Relaxed structures from a DFT study of Si on O's site in Pb2ZrTiO6 (R3m)

They can include metastable forms and reference structures, such as a clean host or a free molecule. Learned potentials proposed many of the starting structures, and made any amorphous part.

A periodic cell (35 O, 12 Pb, 1 Si, 6 Ti and 6 Zr atoms), relaxed in DD-RSH-CAM:
60
Lattice="5.7339 -6.621 -4.7477 -2.867 8.2762 -4.7477 5.7339 6.621 4.7477" pbc="T T T"
O 4.249 2.277 -7.554
Pb 2.959 4.511 -7.324
Ti 2.983 1.531 -6.165
Si 1.591 6.249 -5.838
O 5.913 -1.634 -5.357
O 3.027 3.194 -5.281
O 4.485 5.808 -5.256
O 7.171 5.824 -5.303
O 4.201 0.678 -5.14
Pb 0.216 3.399 -4.896
Pb 5.888 3.136 -4.787
Pb 8.317 8.171 -4.757
Zr 5.73 -0.118 -3.879
Zr 8.605 4.898 -3.853
Zr 3.128 4.999 -3.899
O 1.656 -0.563 -3.171
O 1.396 4.311 -3.125
O 1.473 9.008 -2.971
O 7.4 -0.817 -2.904
O 5.877 1.684 -2.885
O 7.09 4.057 -2.883
O 8.393 6.704 -2.853
O 7.225 9.263 -2.882
O 0.157 1.834 -2.849
O 4.469 4.054 -2.8
O 2.93 6.69 -2.721
O 4.242 9.084 -2.744
Pb 0.316 6.492 -2.564
O 4.56 -1.062 -2.521
Pb 8.366 1.53 -2.477
Pb 2.63 1.653 -2.518
Pb 5.884 6.65 -2.435
Ti 2.24 -1.567 -1.657
Ti 8.625 -1.654 -1.495
Ti -0.117 3.301 -1.521
Ti 5.666 3.29 -1.514
Ti 2.908 8.226 -1.469
O 2.546 0.109 -0.702
O 7.095 7.582 -0.656
O 7.244 2.561 -0.641
O 1.526 2.659 -0.64
O 5.856 4.983 -0.573
O 1.409 7.489 -0.564
O 2.698 9.924 -0.571
O 8.67 0.03 -0.536
O 4.389 2.466 -0.527
O 10.106 2.578 -0.495
O 4.255 7.519 -0.474
O 4.114 12.438 -0.509
Pb 8.312 4.848 -0.238
Pb 2.722 4.785 -0.078
Pb 5.751 0.084 0.013
Zr 2.751 1.538 0.793
Zr 5.612 6.703 0.841
Zr 8.477 1.734 0.9
O 8.263 3.556 1.748
O 2.975 3.357 1.856
O 4.421 10.749 1.908
O 4.369 5.738 1.983
Pb 5.36 3.143 2.25

A periodic cell (35 O, 12 Pb, 1 Si, 6 Ti and 6 Zr atoms, charge -1, net moment 1 μB), relaxed in DD-RSH-CAM:
60
Lattice="5.7339 -6.621 -4.7477 -2.867 8.2762 -4.7477 5.7339 6.621 4.7477" pbc="T T T"
O 4.21 2.37 -7.612
Ti 2.941 1.685 -6.218
O 4.326 0.794 -5.353
O 5.809 -1.647 -5.344
O 7.171 5.799 -5.309
O 2.964 3.188 -5.226
O 4.523 5.616 -5.216
Si 1.386 5.983 -5.246
Pb 5.898 3.266 -4.774
Pb 0.245 3.542 -4.738
Pb 8.529 8.3 -4.714
Zr 5.623 -0.056 -3.883
Zr 8.658 4.965 -3.885
Zr 3.125 4.958 -3.67
O 3.969 -0.712 -3.032
O 4.541 3.804 -2.875
O 7.199 3.99 -2.883
O -1.196 4.187 -2.928
O 8.549 6.691 -2.894
O 1.489 8.912 -2.937
O 4.226 9.042 -2.891
O 7.115 -1.069 -2.83
O 5.956 1.607 -2.85
O 7.18 9.034 -2.808
O 1.605 3.932 -2.736
O 3.019 6.639 -2.706
Pb 2.782 1.825 -2.492
Pb 8.367 1.68 -2.421
Pb 0.1 6.592 -2.441
Pb 5.869 6.908 -2.442
Pb 5.973 -3.267 -2.343
Ti 2.427 -1.403 -1.711
Ti 5.717 3.339 -1.455
Ti 2.876 8.279 -1.51
Ti 8.647 -1.657 -1.441
Ti -0.013 3.27 -1.439
O 2.514 0.119 -0.679
O 4.059 12.559 -0.677
O 8.545 -0.042 -0.564
O 4.341 2.393 -0.556
O 7.196 2.474 -0.57
O 5.683 4.922 -0.626
O 1.488 7.439 -0.56
O 7.218 7.38 -0.574
O 4.313 7.529 -0.575
O 2.796 9.949 -0.634
O 10.056 2.532 -0.508
O 1.419 2.585 -0.447
Pb 8.444 5.138 -0.168
Pb 5.823 0.124 -0.071
Pb 2.705 4.904 0.031
Zr 2.849 1.612 0.855
Zr 8.599 1.799 0.92
Zr 5.547 6.766 0.857
O 7.043 5.672 1.604
O 2.938 3.333 1.89
O 8.436 3.453 1.892
O 4.143 5.747 1.874
O 5.813 8.329 2.041
Pb 5.612 3.327 2.283

A periodic cell (35 O, 12 Pb, 1 Si, 6 Ti and 6 Zr atoms, charge -2), relaxed in DD-RSH-CAM:
60
Lattice="5.7339 -6.621 -4.7477 -2.867 8.2762 -4.7477 5.7339 6.621 4.7477" pbc="T T T"
O 4.228 2.322 -7.619
Pb 2.911 4.936 -7.046
Ti 2.965 1.636 -6.205
O 5.835 -1.665 -5.314
O 4.294 0.807 -5.278
O 2.977 3.185 -5.266
O 7.171 5.804 -5.312
O 4.501 5.669 -5.199
Si 1.355 5.964 -5.173
Pb 5.907 3.236 -4.765
Pb 0.293 3.53 -4.791
Pb 8.498 8.289 -4.729
Zr 5.621 -0.082 -3.906
Zr 8.684 4.952 -3.899
Zr 3.133 4.995 -3.661
O 4.024 -0.777 -2.994
O 1.449 8.871 -2.976
O 5.948 1.618 -2.872
O 4.548 3.819 -2.892
O 7.213 3.995 -2.921
O -1.184 4.174 -2.931
O 8.511 6.687 -2.896
O 4.222 9.025 -2.863
O 7.171 -1.009 -2.831
O 1.629 3.928 -2.751
O 7.169 9.052 -2.835
O 0.113 1.69 -2.688
O 3.053 6.617 -2.6
Pb 0.2 6.669 -2.581
Pb 8.319 1.615 -2.473
Pb 2.745 1.839 -2.5
Pb 5.919 6.857 -2.426
Ti 2.481 -1.391 -1.708
Ti -0.038 3.292 -1.456
Ti 5.7 3.327 -1.462
Ti 2.913 8.271 -1.488
Ti 8.621 -1.666 -1.446
O 2.511 0.141 -0.704
O 4.08 12.574 -0.69
O 8.587 -0.026 -0.574
O 4.333 2.416 -0.555
O 7.215 2.502 -0.619
O 5.713 4.923 -0.636
O 7.203 7.399 -0.584
O 2.81 9.969 -0.643
O 10.066 2.545 -0.519
O 1.435 2.596 -0.465
O 1.512 7.481 -0.517
O 4.315 7.556 -0.522
Pb 5.692 0.032 -0.094
Pb 8.445 4.981 -0.133
Pb 2.693 4.913 0.035
Zr 2.793 1.651 0.852
Zr 8.546 1.725 0.884
Zr 5.576 6.764 0.865
O 7.087 5.681 1.605
O 8.41 3.443 1.779
O 2.958 3.341 1.908
O 4.192 5.733 1.877
Pb 5.604 3.356 2.291

A periodic cell (36 O, 12 Pb, 6 Ti and 6 Zr atoms), relaxed in DD-RSH-CAM:
60
Lattice="5.7339 -6.621 -4.7477 -2.867 8.2762 -4.7477 5.7339 6.621 4.7477" pbc="T T T"
O 4.171 2.433 -7.637
Ti 2.907 1.659 -6.237
O 5.787 -1.662 -5.345
O 4.298 0.836 -5.324
O 2.837 3.294 -5.345
O 1.403 5.772 -5.331
O 4.288 5.783 -5.347
O 7.144 5.784 -5.327
Pb 5.812 3.298 -4.739
Pb 0.08 3.354 -4.736
Pb 8.564 8.273 -4.731
Zr 5.676 -0.028 -3.882
Zr 2.925 4.973 -3.864
Zr 8.637 4.958 -3.857
O 4.211 -0.913 -2.876
O 7.242 -0.876 -2.896
O 5.841 1.72 -2.902
O 4.407 4.046 -2.874
O 1.392 4.086 -2.919
O 7.124 4.052 -2.891
O 2.816 6.707 -2.887
O 8.564 6.705 -2.887
O 1.486 9.039 -2.89
O 4.205 9.019 -2.893
O 7.178 8.993 -2.885
Pb 8.364 1.657 -2.451
Pb 5.71 -3.28 -2.388
Pb 2.729 1.7 -2.408
Pb 0.13 6.608 -2.406
Pb 5.846 6.768 -2.419
Ti 2.855 -1.652 -1.492
Ti 8.595 -1.645 -1.492
Ti -0.068 3.289 -1.49
Ti 5.675 3.346 -1.489
Ti 2.891 8.283 -1.489
O 2.837 -0.021 -0.584
O 8.568 -0.028 -0.59
O 1.444 2.495 -0.597
O 4.322 2.471 -0.575
O 7.164 2.468 -0.597
O 5.77 4.931 -0.56
O 1.452 7.447 -0.591
O 7.183 7.434 -0.583
O 4.301 7.459 -0.577
O 2.831 9.914 -0.585
O 4.289 12.407 -0.586
O 10.078 2.485 -0.535
Pb 5.697 0.031 0.014
Pb 2.782 4.937 0.007
Pb 8.489 4.977 0.008
Zr 2.839 1.647 0.877
Zr 8.57 1.674 0.862
Zr 5.677 6.634 0.883
O 2.842 3.397 1.849
O 7.23 5.742 1.849
O 8.564 3.399 1.857
O 4.22 5.705 1.88
O 5.807 8.371 1.879
O 4.413 10.695 1.88
Pb 5.688 3.365 2.35

A periodic cell (35 O, 12 Pb, 1 Si, 6 Ti and 6 Zr atoms, charge +3, atomic moments summing to 0.8 μB), relaxed in r2SCAN:
60
Lattice="5.7339 -6.621 -4.7477 -2.867 8.2762 -4.7477 5.7339 6.621 4.7477" pbc="T T T"
O 4.246 2.447 -7.546
Ti 2.843 1.639 -6.176
O 5.685 -1.62 -5.343
O 2.882 3.296 -5.261
O 4.333 5.816 -5.278
O 7.122 5.764 -5.247
O 4.093 0.735 -5.071
Pb 2.991 -1.46 -5.011
Pb 5.845 3.209 -4.811
Zr 5.891 -0.044 -3.889
Zr 2.987 4.937 -3.907
Zr 8.516 4.976 -3.796
O 1.263 4.225 -2.933
O 2.741 6.721 -2.923
O 1.602 9.129 -2.867
O 4.408 -1.061 -2.769
O 7.335 -0.908 -2.835
O 5.622 1.673 -2.818
O 4.302 4.024 -2.785
O 7.029 3.971 -2.813
O 4.284 9.021 -2.803
O 7.243 9.083 -2.845
Pb 6.378 -3.64 -2.683
O 8.483 6.697 -2.736
O 3.031 -3.167 -2.558
Pb 3.154 1.764 -2.649
Pb 0.17 6.458 -2.517
Pb 5.745 6.784 -2.472
Pb 8.691 1.828 -2.425
Pb 2.55 11.472 -2.449
Si 4.304 -2.374 -1.767
Ti 2.17 -1.425 -1.494
Ti 0.029 3.291 -1.474
Ti 2.856 8.285 -1.507
Ti 8.624 -1.565 -1.449
Ti 5.784 3.358 -1.44
O 2.821 0.006 -0.562
O 5.655 4.978 -0.55
O 1.352 7.49 -0.59
O 7.047 7.54 -0.573
O 4.298 2.509 -0.523
O 10.061 2.486 -0.467
O 4.211 7.417 -0.536
O 2.751 9.891 -0.511
O 8.637 0.021 -0.435
O 7.159 2.499 -0.446
O 1.4 2.563 -0.438
O 4.185 12.361 -0.371
Pb 5.932 0.042 -0.058
Pb 3.001 4.873 -0.105
Pb 11.272 0.073 0.046
Pb 5.678 9.922 0.008
Zr 2.967 1.525 0.757
Zr 8.602 1.764 0.939
Zr 5.641 6.679 0.855
O 7.295 5.814 1.635
O 2.935 3.325 1.917
O 5.672 8.403 1.934
O 4.278 5.686 1.973
O 4.247 10.634 1.97
